Crystal record: Tl4InNbS6 (Cm)

The starting structure is that of Tl2SnS3 (C2/m), with Sn replaced by equal parts of In and Nb in one ordered arrangement.

Method
VASP relaxed the cell in rev-vdW-DF2, with PBE PAW potentials (S, Nb_sv, In_d, Tl_d), a 450 eV cutoff, Gaussian smearing of 0.02 eV.

Computing times, on virtual CPUs of a shared server
Method | k-points | One run
rev-vdW-DF2 (VASP) | 7×4×7 | 3.6 min on 12 CPUs
MS2 (VASP) | 7×4×7 | 5.2 min on 8 CPUs
One run is the wall time to compute the 12-atom cell from scratch, at fixed geometry with those k-points, plus any analysis of its bands, orbitals and charges, which differs between methods.

The formation energy's elemental references include the S8 molecule.

Properties
Formation energy (eV/atom): rev-vdW-DF2 gives −0.648

Stability
At 0 K, local-orbital LDA in the program SIESTA finds no imaginary vibration at the zone centre.

Structure
The crystal is monoclinic (Cm). Its primitive cell in POSCAR format:
Tl4InNbS6
1.0
0 4.0052 0
-0.894 0 7.3199
10.7719 -2.0026 -0.7605
S Nb In Tl
6 1 1 4
Direct
0.0987 0.0765 0.1974
0.9143 0.9625 0.8286
0.0987 0.5485 0.1974
0.9066 0.4406 0.8131
0.721 0.2979 0.442
0.264 0.6633 0.528
0.1677 0.355 0.3354
0.8373 0.6673 0.6746
0.3348 0.1521 0.6697
0.6698 0.8623 0.3397
0.5016 0.243 0.0031
0.4855 0.7311 0.971